Relaxed structures: CdCoF5

In CdCoF5, the spins of the Co atoms were started parallel, alternating in sign from one plane of Co to the next, or absent. Indices refer to the conventional cell of the ordered crystal (Immm). The atoms, the lattice and the sizes of the moments relaxed in each state.

CdCoF5 (Immm), spins ferromagnetic, unstable to distortion according to a learned potential, relaxed in HSE06 (VASP):
{"group": "Immm", "cell": {"a": 3.826, "b": 6.551, "c": 8.049}, "sites": [["Cd", "2a", 0, 0, 0], ["Co", "2c", 0, 0, 0.5], ["F", "2d", 0, 0.5, 0], ["F", "4h", 0, 0.2991, 0.5], ["F", "4i", 0, 0, 0.2725]]}

CdCoF5 (Immm), spins ferromagnetic, unstable to distortion according to a learned potential, relaxed in PBEsol (GPAW):
{"group": "Immm", "cell": {"a": 3.752, "b": 6.549, "c": 8.031}, "sites": [["Cd", "2a", 0, 0, 0], ["Co", "2c", 0, 0, 0.5], ["F", "2d", 0, 0.5, 0], ["F", "4h", 0, 0.2993, 0.5], ["F", "4i", 0, 0, 0.2676]]}

CdCoF5 (Immm), spins ferromagnetic, unstable to distortion according to a learned potential, relaxed in r2SCAN (VASP):
{"group": "Immm", "cell": {"a": 3.823, "b": 6.482, "c": 8.041}, "sites": [["Cd", "2a", 0, 0, 0], ["Co", "2c", 0, 0, 0.5], ["F", "2d", 0, 0.5, 0], ["F", "4h", 0, 0.3015, 0.5], ["F", "4i", 0, 0, 0.2721]]}

CdCoF5 (Immm), spins ferromagnetic, unstable to distortion according to a learned potential, relaxed in N12 (VASP) (doubtful):
{"group": "Immm", "cell": {"a": 3.687, "b": 6.586, "c": 7.994}, "sites": [["Cd", "2a", 0, 0, 0], ["Co", "2c", 0, 0, 0.5], ["F", "2d", 0, 0.5, 0], ["F", "4h", 0, 0.2983, 0.5], ["F", "4i", 0, 0, 0.2719]]}

CdCoF5 (Immm), spins alternating (001) planes, relaxed in HSE06 (VASP):
{"group": "Immm", "cell": {"a": 3.826, "b": 6.55, "c": 8.052}, "sites": [["Cd", "2a", 0, 0, 0], ["Co", "2c", 0, 0, 0.5], ["F", "2d", 0, 0.5, 0], ["F", "4h", 0, 0.299, 0.5], ["F", "4i", 0, 0, 0.2724]]}

CdCoF5 (Immm), spins alternating (001) planes, relaxed in PBEsol (GPAW):
{"group": "Immm", "cell": {"a": 3.753, "b": 6.548, "c": 8.027}, "sites": [["Cd", "2a", 0, 0, 0], ["Co", "2c", 0, 0, 0.5], ["F", "2d", 0, 0.5, 0], ["F", "4h", 0, 0.2989, 0.5], ["F", "4i", 0, 0, 0.2674]]}

CdCoF5 (Immm), spins alternating (001) planes, relaxed in r2SCAN (VASP):
{"group": "Immm", "cell": {"a": 3.823, "b": 6.484, "c": 8.039}, "sites": [["Cd", "2a", 0, 0, 0], ["Co", "2c", 0, 0, 0.5], ["F", "2d", 0, 0.5, 0], ["F", "4h", 0, 0.3014, 0.5], ["F", "4i", 0, 0, 0.272]]}

CdCoF5 (Immm), spins alternating (001) planes, relaxed in N12 (VASP):
{"group": "Immm", "cell": {"a": 3.698, "b": 6.569, "c": 7.999}, "sites": [["Cd", "2a", 0, 0, 0], ["Co", "2c", 0, 0, 0.5], ["F", "2d", 0, 0.5, 0], ["F", "4h", 0, 0.2981, 0.5], ["F", "4i", 0, 0, 0.2708]]}

CdCoF5 (started in Immm), spins alternating (110) planes, relaxed in HSE06 (VASP):
{"group": "C2/m", "cell": {"a": 7.583, "b": 8.048, "c": 7.587, "beta": 119.58}, "sites": [["Cd", "2a", 0, 0, 0], ["Cd", "2d", 0, 0.5, 0.5], ["Co", "2b", 0, 0.5, 0], ["Co", "2c", 0, 0, 0.5], ["F", "4g", 0, 0.2724, 0], ["F", "4h", 0, 0.2275, 0.5], ["F", "4i", 0.1493, 0.5, 0.8505], ["F", "4i", 0.1495, 0, 0.3507], ["F", "4i", 0.25, 0.5, 0.25]]}

CdCoF5 (started in Immm), spins alternating (110) planes, relaxed in PBEsol (GPAW):
{"group": "C2/m", "cell": {"a": 7.536, "b": 8.032, "c": 7.531, "beta": 119.27}, "sites": [["Cd", "2a", 0, 0, 0], ["Cd", "2d", 0, 0.5, 0.5], ["Co", "2b", 0, 0.5, 0], ["Co", "2c", 0, 0, 0.5], ["F", "4g", 0, 0.2696, 0], ["F", "4h", 0, 0.2304, 0.5], ["F", "4i", 0.1508, 0, 0.3486], ["F", "4i", 0.1508, 0.5, 0.8486], ["F", "4i", 0.25, 0.5, 0.25]]}

CdCoF5 (started in Immm), spins alternating (110) planes, relaxed in r2SCAN (VASP):
{"group": "C2/m", "cell": {"a": 7.526, "b": 8.038, "c": 7.523, "beta": 119.16}, "sites": [["Cd", "2a", 0, 0, 0], ["Cd", "2d", 0, 0.5, 0.5], ["Co", "2b", 0, 0.5, 0], ["Co", "2c", 0, 0, 0.5], ["F", "4g", 0, 0.2722, 0], ["F", "4h", 0, 0.2278, 0.5], ["F", "4i", 0.1503, 0.5, 0.8492], ["F", "4i", 0.1506, 0, 0.3494], ["F", "4i", 0.2499, 0, 0.7501]]}

CdCoF5 (started in Immm), spins alternating (110) planes, relaxed in N12 (VASP):
{"group": "C2/m", "cell": {"a": 7.524, "b": 8.015, "c": 7.521, "beta": 119.64}, "sites": [["Cd", "2a", 0, 0, 0], ["Cd", "2d", 0, 0.5, 0.5], ["Co", "2b", 0, 0.5, 0], ["Co", "2c", 0, 0, 0.5], ["F", "4g", 0, 0.2719, 0], ["F", "4h", 0, 0.228, 0.5], ["F", "4i", 0.1499, 0.5, 0.8491], ["F", "4i", 0.1503, 0, 0.3494], ["F", "4i", 0.2499, 0, 0.7502]]}

CdCoF5 (Immm), no spin, relaxed in HSE06 (VASP) (doubtful: two programs disagree under PBEsol):
{"group": "Immm", "cell": {"a": 3.706, "b": 6.401, "c": 7.949}, "sites": [["Cd", "2a", 0, 0, 0], ["Co", "2c", 0, 0, 0.5], ["F", "2d", 0, 0.5, 0], ["F", "4h", 0, 0.2873, 0.5], ["F", "4i", 0, 0, 0.2719]]}

CdCoF5 (Immm), no spin, relaxed in PBEsol (GPAW) (doubtful: two programs disagree under PBEsol):
{"group": "Immm", "cell": {"a": 3.722, "b": 6.313, "c": 7.909}, "sites": [["Cd", "2a", 0, 0, 0], ["Co", "2c", 0, 0, 0.5], ["F", "2d", 0, 0.5, 0], ["F", "4h", 0, 0.2927, 0.5], ["F", "4i", 0, 0, 0.2693]]}

CdCoF5 (Immm), no spin, relaxed in r2SCAN (VASP) (doubtful: two programs disagree under PBEsol):
{"group": "Immm", "cell": {"a": 3.712, "b": 6.328, "c": 7.943}, "sites": [["Cd", "2a", 0, 0, 0], ["Co", "2c", 0, 0, 0.5], ["F", "2d", 0, 0.5, 0], ["F", "4h", 0, 0.2907, 0.5], ["F", "4i", 0, 0, 0.2709]]}

CdCoF5 (Immm), no spin, relaxed in N12 (VASP):
{"group": "Immm", "cell": {"a": 3.689, "b": 6.33, "c": 7.888}, "sites": [["Cd", "2a", 0, 0, 0], ["Co", "2c", 0, 0, 0.5], ["F", "2d", 0, 0.5, 0], ["F", "4h", 0, 0.2896, 0.5], ["F", "4i", 0, 0, 0.2705]]}
